Al2InGa3As4N2 (Cm)

This crystal was built from InGaAs2 (P3m1; itself made from GaAs by substitution) by replacing 66.7% of the In by Al in an ordered pattern, then replacing 33.3% of the As by N in an ordered pattern.

We optimised the atoms and lattice with plane-wave PBEsol, keeping the symmetry. For comparison we relaxed it with the machine-learned potential PET-MAD-S 1.6.

Computing times, on virtual CPUs of a shared Intel Xeon (Granite Rapids) server
Method | k-points | One run
PBEsol | 4×4×4 | 2.3 min on 1 CPU
PET-MAD-S 1.6 | n/a | under 1 s on 1 CPU
One run is the wall time to compute the 12-atom cell from scratch, at fixed geometry with those k-points, plus any analysis of its bands, orbitals and charges, which differs between methods.

In PBEsol, the valence edge lies off the points of symmetry and was only roughly located, which at times puts the hole mass 10% or more off.

The crystal is monoclinic, Cm (No. 8), with a = 6.482 Å, b = 11.236 Å, c = 6.177 Å, β = 91.3°. Its sites are Ga 4b (0.303, 0.3558, 0.519), 2a (0.367, 0, 0.454); As 4b (0.171, 0.1594, 0.633), 4b (0.341, 0.3310, 0.131); N 2a (0.646, 0, 0.593), 2a (0.333, 0, 0.130); Al 4b (0.198, 0.1385, 0.031); In 2a (0.627, 0, 0.949). Al has 3 As at 2.43 to 2.47 and 1 N at 1.88 Å; In has 2 As at 2.59 and 2 N at 2.21 to 2.23 Å.

Band gap (eV): PBEsol gives 0.73
Formation energy (eV/atom): PBEsol gives −0.360, PET-MAD-S 1.6 gives −0.464
Volume per atom (Å³): PBEsol gives 18.74, PET-MAD-S 1.6 gives 18.85
Bulk modulus (GPa): PBEsol gives 92, PET-MAD-S 1.6 gives 88
Harmonic-mean electron mass (m_e): PBEsol gives 0.074
Harmonic-mean hole mass (m_e): PBEsol gives 0.50
Shear modulus (GPa): PBEsol gives 48, PET-MAD-S 1.6 gives 50

In PBEsol the gap is indirect; the valence edge is mainly As p.

At 0 K, PBEsol finds no imaginary vibration at the zone centre. Its PBEsol energy of mixing from Al2InGa3As6 and Al2InGa3N6 in the P31m structure is +113 meV/atom.